Relaxed structures: C12H8N2Te4

Biaxial strain was applied to C12H8N2Te4 in the (001) plane. Positive strain is tensile. The atoms and the rest of the lattice relaxed, so that the only stress is the imposed one.

C12H8N2Te4 (P-1), relaxed in r2SCAN+D3(BJ):
{"group": "P-1", "cell": {"a": 3.46, "b": 9.155, "c": 10.796, "alpha": 79.79, "beta": 84.98, "gamma": 86.17}, "sites": [["C", "2i", 0.0485, 0.543, 0.5456], ["C", "2i", 0.0684, 0.4814, 0.6744], ["C", "2i", 0.1625, 0.5668, 0.758], ["C", "2i", 0.2036, 0.7694, 0.5846], ["C", "2i", 0.2334, 0.7194, 0.7163], ["C", "2i", 0.3272, 0.8156, 0.7973], ["H", "2i", 0.0084, 0.3655, 0.7051], ["H", "2i", 0.1787, 0.5197, 0.8569], ["H", "2i", 0.2569, 0.8849, 0.5445], ["H", "2i", 0.4695, 0.0856, 0.8634], ["N", "2i", 0.1177, 0.6883, 0.5036], ["Te", "2i", 0.3327, 0.7492, 0.9902], ["Te", "2i", 0.3963, 0.038, 0.7214]]}

C12H8N2Te4 (P-1), relaxed in rVV10:
{"group": "P-1", "cell": {"a": 3.515, "b": 9.104, "c": 10.921, "alpha": 79.38, "beta": 84.63, "gamma": 86.53}, "sites": [["C", "2i", 0.0498, 0.5427, 0.5454], ["C", "2i", 0.0714, 0.4789, 0.6735], ["C", "2i", 0.1674, 0.5643, 0.7568], ["C", "2i", 0.2079, 0.7715, 0.5847], ["C", "2i", 0.2379, 0.7194, 0.7157], ["C", "2i", 0.3312, 0.8157, 0.7963], ["H", "2i", 0.0121, 0.3611, 0.7041], ["H", "2i", 0.1855, 0.515, 0.8551], ["H", "2i", 0.2618, 0.8889, 0.5449], ["H", "2i", 0.482, 0.0886, 0.8632], ["N", "2i", 0.1206, 0.6905, 0.5037], ["Te", "2i", 0.33, 0.7465, 0.9901], ["Te", "2i", 0.41, 0.0428, 0.7199]]}

C12H8N2Te4 (P-1), relaxed in r2SCAN+rVV10:
{"group": "P-1", "cell": {"a": 3.456, "b": 9.163, "c": 10.754, "alpha": 79.85, "beta": 84.7, "gamma": 85.49}, "sites": [["C", "2i", 0.0484, 0.543, 0.5456], ["C", "2i", 0.0696, 0.4817, 0.675], ["C", "2i", 0.1633, 0.5672, 0.7586], ["C", "2i", 0.201, 0.769, 0.5842], ["C", "2i", 0.2324, 0.7194, 0.7163], ["C", "2i", 0.3264, 0.8157, 0.7972], ["H", "2i", 0.0104, 0.366, 0.7061], ["H", "2i", 0.1806, 0.5203, 0.8581], ["H", "2i", 0.2526, 0.8844, 0.5438], ["H", "2i", 0.4659, 0.0852, 0.8629], ["N", "2i", 0.1156, 0.6879, 0.5031], ["Te", "2i", 0.3327, 0.7504, 0.9909], ["Te", "2i", 0.3923, 0.0374, 0.7204]]}

C12H8N2Te4 (P-1), -1% biaxial strain in the (001) plane, relaxed in r2SCAN+D3(BJ):
{"group": "P-1", "cell": {"a": 3.426, "b": 9.27, "c": 10.701, "alpha": 79.86, "beta": 85.42, "gamma": 85.16}, "sites": [["C", "2i", 0.0492, 0.5429, 0.5456], ["C", "2i", 0.0758, 0.4831, 0.6755], ["C", "2i", 0.1692, 0.5684, 0.7592], ["C", "2i", 0.1984, 0.7671, 0.5835], ["C", "2i", 0.2334, 0.719, 0.7164], ["C", "2i", 0.3267, 0.8148, 0.7974], ["H", "2i", 0.0209, 0.3687, 0.7071], ["H", "2i", 0.1902, 0.5226, 0.859], ["H", "2i", 0.247, 0.8809, 0.5426], ["H", "2i", 0.4582, 0.083, 0.8623], ["N", "2i", 0.1125, 0.6862, 0.5025], ["Te", "2i", 0.3389, 0.7513, 0.9919], ["Te", "2i", 0.382, 0.0343, 0.72]]}

C12H8N2Te4 (P-1), -1% biaxial strain in the (001) plane, relaxed in rVV10:
{"group": "P-1", "cell": {"a": 3.485, "b": 8.995, "c": 11.025, "alpha": 79.93, "beta": 83.59, "gamma": 86.49}, "sites": [["C", "2i", 0.0521, 0.5425, 0.5451], ["C", "2i", 0.0722, 0.4773, 0.6714], ["C", "2i", 0.1717, 0.5626, 0.7543], ["C", "2i", 0.2203, 0.7723, 0.5856], ["C", "2i", 0.2472, 0.7191, 0.7149], ["C", "2i", 0.3418, 0.8156, 0.7955], ["H", "2i", 0.0092, 0.3585, 0.7007], ["H", "2i", 0.1879, 0.5125, 0.8512], ["H", "2i", 0.2796, 0.8906, 0.5471], ["H", "2i", 0.4937, 0.0905, 0.8641], ["N", "2i", 0.1291, 0.6914, 0.505], ["Te", "2i", 0.3304, 0.7457, 0.9872], ["Te", "2i", 0.4309, 0.0445, 0.7213]]}

C12H8N2Te4 (P-1), -1% biaxial strain in the (001) plane, relaxed in HSE06+D3(BJ):
{"group": "P-1", "cell": {"a": 3.34, "b": 9.167, "c": 10.721, "alpha": 78.73, "beta": 86.26, "gamma": 86.98}, "sites": [["C", "2i", 0.0487, 0.5434, 0.5457], ["C", "2i", 0.0726, 0.4812, 0.6757], ["C", "2i", 0.1654, 0.5672, 0.7594], ["C", "2i", 0.1976, 0.7706, 0.5836], ["C", "2i", 0.2298, 0.7204, 0.7164], ["C", "2i", 0.321, 0.8171, 0.7979], ["H", "2i", 0.0169, 0.3644, 0.7074], ["H", "2i", 0.1849, 0.5196, 0.8597], ["H", "2i", 0.248, 0.8869, 0.5422], ["H", "2i", 0.4487, 0.0864, 0.8629], ["N", "2i", 0.1134, 0.6888, 0.5028], ["Te", "2i", 0.3312, 0.7493, 0.9915], ["Te", "2i", 0.3774, 0.0387, 0.721]]}

C12H8N2Te4 (P-1), +1% biaxial strain in the (001) plane, relaxed in r2SCAN+D3(BJ):
{"group": "P-1", "cell": {"a": 3.497, "b": 9.457, "c": 10.517, "alpha": 79.5, "beta": 86.12, "gamma": 85.16}, "sites": [["C", "2i", 0.0456, 0.5431, 0.5458], ["C", "2i", 0.0828, 0.4853, 0.6782], ["C", "2i", 0.1712, 0.5708, 0.7621], ["C", "2i", 0.1731, 0.7658, 0.582], ["C", "2i", 0.2216, 0.7193, 0.7169], ["C", "2i", 0.3133, 0.8149, 0.7977], ["H", "2i", 0.0408, 0.3722, 0.7114], ["H", "2i", 0.201, 0.5262, 0.8637], ["H", "2i", 0.2055, 0.8785, 0.5394], ["H", "2i", 0.44, 0.0799, 0.8592], ["N", "2i", 0.0908, 0.6849, 0.5007], ["Te", "2i", 0.3389, 0.7539, 0.9959], ["Te", "2i", 0.3585, 0.0302, 0.7161]]}

C12H8N2Te4 (P-1), +1% biaxial strain in the (001) plane, relaxed in rVV10:
{"group": "P-1", "cell": {"a": 3.556, "b": 9.177, "c": 10.851, "alpha": 79.33, "beta": 84.95, "gamma": 86.51}, "sites": [["C", "2i", 0.0487, 0.5429, 0.5454], ["C", "2i", 0.0751, 0.4801, 0.6744], ["C", "2i", 0.1694, 0.5656, 0.7577], ["C", "2i", 0.1989, 0.771, 0.584], ["C", "2i", 0.2341, 0.7198, 0.7158], ["C", "2i", 0.3263, 0.816, 0.7964], ["H", "2i", 0.0208, 0.3628, 0.7056], ["H", "2i", 0.1913, 0.517, 0.8566], ["H", "2i", 0.2471, 0.8878, 0.5437], ["H", "2i", 0.4759, 0.0873, 0.8624], ["N", "2i", 0.1129, 0.6899, 0.503], ["Te", "2i", 0.3333, 0.7477, 0.9913], ["Te", "2i", 0.3979, 0.0416, 0.7189]]}

C12H8N2Te4 (P-1), +1% biaxial strain in the (001) plane, relaxed in HSE06+D3(BJ):
{"group": "P-1", "cell": {"a": 3.41, "b": 9.352, "c": 10.555, "alpha": 78.31, "beta": 87.36, "gamma": 87.0}, "sites": [["C", "2i", 0.0454, 0.5436, 0.5459], ["C", "2i", 0.0755, 0.4838, 0.6785], ["C", "2i", 0.1626, 0.57, 0.7625], ["C", "2i", 0.1774, 0.7688, 0.5817], ["C", "2i", 0.2168, 0.7207, 0.7169], ["C", "2i", 0.3044, 0.8173, 0.7983], ["H", "2i", 0.0289, 0.3687, 0.7122], ["H", "2i", 0.1867, 0.5239, 0.8647], ["H", "2i", 0.2172, 0.8834, 0.5383], ["H", "2i", 0.4256, 0.0835, 0.8604], ["N", "2i", 0.0973, 0.687, 0.5006], ["Te", "2i", 0.3297, 0.7521, 0.9955], ["Te", "2i", 0.3464, 0.0351, 0.7177]]}

C12H8N2Te4 (P-1), +2% biaxial strain in the (001) plane, relaxed in r2SCAN+D3(BJ):
{"group": "P-1", "cell": {"a": 3.531, "b": 9.551, "c": 10.428, "alpha": 79.5, "beta": 86.09, "gamma": 85.16}, "sites": [["C", "2i", 0.0447, 0.5432, 0.5459], ["C", "2i", 0.088, 0.4862, 0.6791], ["C", "2i", 0.1634, 0.7648, 0.5814], ["C", "2i", 0.1749, 0.5716, 0.7632], ["C", "2i", 0.2186, 0.719, 0.7171], ["C", "2i", 0.3095, 0.8145, 0.7978], ["H", "2i", 0.0524, 0.3739, 0.7129], ["H", "2i", 0.1885, 0.8767, 0.5384], ["H", "2i", 0.2098, 0.5277, 0.8653], ["H", "2i", 0.4354, 0.0777, 0.858], ["N", "2i", 0.0818, 0.684, 0.5], ["Te", "2i", 0.3387, 0.7552, 0.9977], ["Te", "2i", 0.3535, 0.0275, 0.7144]]}

C12H8N2Te4 (P-1), +2% biaxial strain in the (001) plane, relaxed in rVV10:
{"group": "P-1", "cell": {"a": 3.591, "b": 9.267, "c": 10.758, "alpha": 79.23, "beta": 84.91, "gamma": 86.51}, "sites": [["C", "2i", 0.0472, 0.5429, 0.5456], ["C", "2i", 0.0756, 0.4809, 0.6757], ["C", "2i", 0.1671, 0.5663, 0.7593], ["C", "2i", 0.1898, 0.7697, 0.5837], ["C", "2i", 0.228, 0.7193, 0.7165], ["C", "2i", 0.3196, 0.8152, 0.7972], ["H", "2i", 0.0252, 0.3646, 0.7074], ["H", "2i", 0.1906, 0.5184, 0.8591], ["H", "2i", 0.233, 0.8857, 0.5429], ["H", "2i", 0.4722, 0.0848, 0.8616], ["N", "2i", 0.1061, 0.6889, 0.5024], ["Te", "2i", 0.329, 0.7483, 0.9939], ["Te", "2i", 0.3911, 0.0384, 0.7178]]}

C12H8N2Te4 (P-1), +2% biaxial strain in the (001) plane, relaxed in r2SCAN+rVV10:
{"group": "P-1", "cell": {"a": 3.523, "b": 9.542, "c": 10.401, "alpha": 79.57, "beta": 85.78, "gamma": 84.57}, "sites": [["C", "2i", 0.045, 0.5432, 0.5459], ["C", "2i", 0.0891, 0.4861, 0.6794], ["C", "2i", 0.1632, 0.7647, 0.5813], ["C", "2i", 0.1762, 0.5716, 0.7636], ["C", "2i", 0.2194, 0.7189, 0.7172], ["C", "2i", 0.3108, 0.8145, 0.7976], ["H", "2i", 0.0538, 0.3736, 0.7134], ["H", "2i", 0.1877, 0.8768, 0.5381], ["H", "2i", 0.2116, 0.5276, 0.8661], ["H", "2i", 0.4347, 0.0779, 0.8575], ["N", "2i", 0.0812, 0.684, 0.4998], ["Te", "2i", 0.3393, 0.756, 0.9982], ["Te", "2i", 0.3527, 0.0275, 0.7135]]}

C12H8N2Te4 (P-1), +2% biaxial strain in the (001) plane, relaxed in HSE06+D3(BJ):
{"group": "P-1", "cell": {"a": 3.444, "b": 9.444, "c": 10.468, "alpha": 78.29, "beta": 87.34, "gamma": 87.0}, "sites": [["C", "2i", 0.0445, 0.5436, 0.546], ["C", "2i", 0.0822, 0.4846, 0.6794], ["C", "2i", 0.1663, 0.7677, 0.5811], ["C", "2i", 0.1674, 0.5707, 0.7636], ["C", "2i", 0.2135, 0.7203, 0.7171], ["C", "2i", 0.3002, 0.8168, 0.7985], ["H", "2i", 0.0432, 0.3702, 0.7136], ["H", "2i", 0.1974, 0.8817, 0.5372], ["H", "2i", 0.1975, 0.5251, 0.8664], ["H", "2i", 0.4188, 0.0815, 0.8591], ["N", "2i", 0.087, 0.6862, 0.4999], ["Te", "2i", 0.328, 0.7534, 0.9974], ["Te", "2i", 0.3405, 0.0323, 0.7161]]}

C12H8N2Te4 (P-1), +2% biaxial strain in the (001) plane, other dimensions held, relaxed in r2SCAN+D3(BJ):
{"group": "P-1", "cell": {"a": 3.531, "b": 9.551, "c": 10.613, "alpha": 79.35, "beta": 85.87, "gamma": 85.17}, "sites": [["C", "2i", 0.0444, 0.5427, 0.5455], ["C", "2i", 0.0813, 0.4849, 0.6767], ["C", "2i", 0.1673, 0.5694, 0.7601], ["C", "2i", 0.1688, 0.7633, 0.5817], ["C", "2i", 0.2157, 0.7169, 0.7155], ["C", "2i", 0.3034, 0.8113, 0.7962], ["H", "2i", 0.0412, 0.3727, 0.7096], ["H", "2i", 0.1965, 0.525, 0.8608], ["H", "2i", 0.2004, 0.8751, 0.5395], ["H", "2i", 0.4213, 0.0732, 0.8567], ["N", "2i", 0.0884, 0.6834, 0.501], ["Te", "2i", 0.3265, 0.7514, 0.993], ["Te", "2i", 0.3507, 0.0251, 0.7153]]}

C12H8N2Te4 (P-1), +2% biaxial strain in the (001) plane, other dimensions held, relaxed in rVV10:
{"group": "P-1", "cell": {"a": 3.591, "b": 9.267, "c": 10.95, "alpha": 79.74, "beta": 83.49, "gamma": 86.49}, "sites": [["C", "2i", 0.0488, 0.5424, 0.5451], ["C", "2i", 0.0761, 0.4798, 0.6721], ["C", "2i", 0.169, 0.5641, 0.7549], ["C", "2i", 0.198, 0.768, 0.5844], ["C", "2i", 0.2323, 0.717, 0.7145], ["C", "2i", 0.3217, 0.812, 0.7949], ["H", "2i", 0.0243, 0.3635, 0.7023], ["H", "2i", 0.1912, 0.5156, 0.8523], ["H", "2i", 0.2455, 0.8837, 0.5451], ["H", "2i", 0.4694, 0.0804, 0.8609], ["N", "2i", 0.1124, 0.6882, 0.5039], ["Te", "2i", 0.3207, 0.746, 0.9883], ["Te", "2i", 0.4029, 0.0352, 0.7192]]}

C12H8N2Te4 (P-1), +2% biaxial strain in the (001) plane, other dimensions held, relaxed in HSE06+D3(BJ):
{"group": "P-1", "cell": {"a": 3.443, "b": 9.445, "c": 10.642, "alpha": 78.32, "beta": 86.72, "gamma": 86.99}, "sites": [["C", "2i", 0.0451, 0.5432, 0.5456], ["C", "2i", 0.0836, 0.4832, 0.6764], ["C", "2i", 0.168, 0.7667, 0.5818], ["C", "2i", 0.1694, 0.5684, 0.7598], ["C", "2i", 0.215, 0.7184, 0.7153], ["C", "2i", 0.3004, 0.8137, 0.7964], ["H", "2i", 0.045, 0.3687, 0.7094], ["H", "2i", 0.1995, 0.8808, 0.5392], ["H", "2i", 0.2001, 0.5222, 0.8607], ["H", "2i", 0.4126, 0.0772, 0.8584], ["N", "2i", 0.0884, 0.6859, 0.5013], ["Te", "2i", 0.322, 0.7501, 0.9924], ["Te", "2i", 0.3463, 0.0298, 0.7171]]}
